Relaxed structures: LiBi2NbO6

The Li and Bi atoms of LiBi2NbO6 were arranged in different patterns on the sites that they share. All patterns used one cell of 20 atoms with 6 of these sites, and the atoms and the lattice relaxed.

LiBi2NbO6 (R3), R3 order with 50% unlike pairs, relaxed in PBEsol (VASP):
{"group": "R3", "cell": {"a": 5.665, "c": 27.871}, "sites": [["Bi", "3a", 0, 0, 0.1384], ["Bi", "3a", 0, 0, 0.3937], ["Bi", "3a", 0, 0, 0.5221], ["Bi", "3a", 0, 0, 0.9849], ["Li", "3a", 0, 0, 0.6414], ["Li", "3a", 0, 0, 0.8533], ["Nb", "3a", 0, 0, 0.2522], ["Nb", "3a", 0, 0, 0.7442], ["O", "9b", 0.0035, 0.5693, 0.1178], ["O", "9b", 0.0159, 0.6249, 0.9486], ["O", "9b", 0.0188, 0.4221, 0.3714], ["O", "9b", 0.0897, 0.3784, 0.8643]]}
